Relaxed structures: MgCl2

Sheets with different numbers of (0001) layers were taken from layered MgCl2, stacked as in the bulk. Each sheet stands free in vacuum, and its atoms and in-plane lattice relaxed.

A sheet of MgCl2 (R-3m), 3 layers, relaxed in PBE+D3(BJ) (VASP):
9
Lattice="3.617 0 0 -1.8085 3.1325 0 0 0 27.4645" pbc="T T F"
Cl 1.809 1.044 6.49
Mg 0 0 7.871
Cl 0 2.088 9.248
Cl 0 0 12.357
Mg 0 2.088 13.732
Cl 1.809 1.044 15.107
Cl 0 2.088 18.217
Mg 1.809 1.044 19.593
Cl 0 0 20.974
